Computed properties of CoCrRhSe4 (Cm)

This crystal was derived from CoTiRhSe4 (Cm) by replacing Ti by Cr.

The geometry is from r2SCAN (VASP, 500 eV cutoff) under symmetry constraints. Values from PBEsol (VASP) and the machine-learned potential PET-OMat-S follow a separate relaxation.

Computing times, on virtual CPUs of a shared Intel Xeon server
Method | k-points | One run
r2SCAN (VASP) | 10×7×10 | not given
PBEsol (VASP) | 10×7×10 | not given
PET-OMat-S | n/a | under 1 s on 1 CPU
PBEsol+DMFT (w2dynamics) | 10×6×10 | 9.6 min on 16 CPUs
One run is the wall time to compute the 7-atom cell from scratch, at fixed geometry with those k-points, plus any analysis of its bands, orbitals and charges, which differs between methods. DMFT's k-points and times are for primitive cells, which can have fewer atoms, and one run covers its bands and all the iterations of its loop.

r2SCAN tends to overstate a metal's moments. The density of states is a broadened average over interpolated bands, and can be 20% or more from the value at the Fermi level itself. The spins were started parallel, and another order may lie lower.

Monoclinic, Cm (No. 8), with a = 12.678 Å, b = 3.666 Å, c = 6.235 Å, β = 118.7°
Cr 2a (0.7553, 0, 0.721)
Co 2a (0.0061, 0, 0.006)
Se 2a (0.1326, 0, 0.445), 2a (0.3835, 0, 0.028), 2a (0.6464, 0, 0.979), 2a (0.9008, 0, 0.551)
Rh 2a (0.2783, 0, 0.285)

Property | r2SCAN | PBEsol | PET-OMat-S
Formation energy (eV/atom) | −0.531 | −0.387 | −0.368
Spin moment per atom (μB) | 0.58 | 0.39 | n/a
Volume per atom (Å³) | 18.16 | 16.66 | 17.70
Bulk modulus (GPa) | n/a | n/a | 77
Density of states at E_F (states/eV per atom) | 0.36 | 0.68 | n/a

It has no band gap in r2SCAN, and the states at the Fermi level are mainly Co d and Se p. Dynamical mean-field theory (PBEsol+DMFT in w2dynamics; U = 7.3 eV and J = 0.88 eV on Co d; U = 4.5 eV and J = 0.7 eV on Cr d; U = 4.5 eV and J = 0.67 eV on Rh d; a static U of 3 eV on Se p) describes the paramagnet at 600 K. Such results depend on U and J, and some true Mott insulators stay metals. The paramagnet is a metal whose carriers scatter off the localised d electrons of Cr, so no mass enhancement is given. It has unscreened d moments of up to 3.2 μB.

At 0 K, PET-OMat-S finds no imaginary vibration in a supercell of 56 atoms.